Relaxed structures: IrSi2

The outermost plane of Si on both faces of a (111) film of IrSi2 was replaced by Al or Ge. The film has 9 atoms in its cell. They relaxed, at the in-plane lattice that an earlier step gave it.

A (111) film of IrSi2, about 10 Å thick, relaxed in PBEsol (VASP):
9
Lattice="4.0119 0 0 -2.006 3.4744 0 0 0 21.1893" pbc="T T F"
Si 0 0 6.57
Ir 2.006 1.158 7.267
Si 0 2.316 8.144
Si 2.006 1.158 9.688
Ir 0 2.316 10.595
Si 0 0 11.502
Si 0 2.316 13.045
Ir 0 0 13.923
Si 2.006 1.158 14.619

A (111) film of IrSi2, about 10 Å thick, relaxed in LDA (GPAW):
9
Lattice="4.0119 0 0 -2.006 3.4744 0 0 0 21.1893" pbc="T T F"
Si 0 0 6.643
Ir 2.006 1.158 7.311
Si 0 2.316 8.158
Si 2.006 1.158 9.713
Ir 0 2.316 10.595
Si 0 0 11.476
Si 0 2.316 13.032
Ir 0 0 13.878
Si 2.006 1.158 14.547

A (111) film of IrSi2, about 10 Å thick, with Al for the outermost Si, relaxed in PBEsol (VASP):
9
Lattice="4.0119 0 0 -2.006 3.4744 0 0 0 21.0346" pbc="T T F"
Al 0 0 6.54
Ir 2.006 1.158 7.41
Si 0 2.316 8.012
Si 2.006 1.158 9.795
Ir 0 2.316 10.517
Si 0 0 11.239
Si 0 2.316 13.022
Ir 0 0 13.625
Al 2.006 1.158 14.495

A (111) film of IrSi2, about 10 Å thick, with Al for the outermost Si, relaxed in LDA (GPAW):
9
Lattice="4.0119 0 0 -2.006 3.4744 0 0 0 21.0346" pbc="T T F"
Al 0 0 6.6
Ir 2.006 1.158 7.443
Si 0 2.316 8.022
Si 2.006 1.158 9.811
Ir 0 2.316 10.517
Si 0 0 11.223
Si 0 2.316 13.013
Ir 0 0 13.591
Al 2.006 1.158 14.435

A (111) film of IrSi2, about 10 Å thick, with Ge for the outermost Si, relaxed in PBEsol (VASP):
9
Lattice="4.0119 0 0 -2.006 3.4744 0 0 0 21.0346" pbc="T T F"
Ge 0 0 6.33
Ir 2.006 1.158 7.214
Si 0 2.316 8.071
Si 2.006 1.158 9.626
Ir 0 2.316 10.517
Si 0 0 11.409
Si 0 2.316 12.963
Ir 0 0 13.821
Ge 2.006 1.158 14.705

A (111) film of IrSi2, about 10 Å thick, with Ge for the outermost Si, relaxed in LDA (GPAW):
9
Lattice="4.0119 0 0 -2.006 3.4744 0 0 0 21.0346" pbc="T T F"
Ge 0 0 6.389
Ir 2.006 1.158 7.249
Si 0 2.316 8.085
Si 2.006 1.158 9.642
Ir 0 2.316 10.517
Si 0 0 11.393
Si 0 2.316 12.949
Ir 0 0 13.785
Ge 2.006 1.158 14.646
